Hf3CN2 (P-3m1)

The starting structure is that of HfN (Fm-3m), with 1/3 of the N replaced by C in one ordered arrangement.

We optimised the atoms and lattice with plane-wave PBE in Quantum ESPRESSO, keeping the symmetry. For comparison we relaxed it with the machine-learned potential PET-OMat-S.

Computing times, on virtual CPUs of a shared server
Method | k-points | One run
PBE (Quantum ESPRESSO) | 14×14×5 | 2 min on 2 CPUs
PET-OMat-S | n/a | under 1 s on 1 CPU
One run is the wall time to compute the 6-atom cell from scratch, at fixed geometry with those k-points, plus any analysis of its bands, orbitals and charges, which differs between methods.

The density of states is a broadened average over interpolated bands, and can be 20% or more from the value at the Fermi level itself. The formation energy's elemental references include diamond-cubic C.

data_Hf3CN2
_symmetry_space_group_name_H-M 'P-3m1'
_symmetry_Int_Tables_number 164
_cell_length_a 3.243
_cell_length_b 3.243
_cell_length_c 7.925
_cell_angle_alpha 90
_cell_angle_beta 90
_cell_angle_gamma 120
loop_
_atom_site_label
_atom_site_fract_x
_atom_site_fract_y
_atom_site_fract_z
C1 0 0 0.5
N1 0.6667 0.3333 0.1611
Hf1 0.3333 0.6667 0.3362
Hf2 0 0 0

Property | PBE | PET-OMat-S
Formation energy (eV/atom) | −1.530 | −1.586
Volume per atom (Å³) | 12.03 | 11.97
Bulk modulus (GPa) | n/a | 244
Density of states at E_F (states/eV per atom) | 0.27 | n/a
Shear modulus (GPa) | n/a | 157
Highest phonon at Γ (cm⁻¹) | 598 | 605

It has no band gap in PBE, and the states at the Fermi level are mainly Hf d.

At 0 K, PBE finds no imaginary vibration at the zone centre.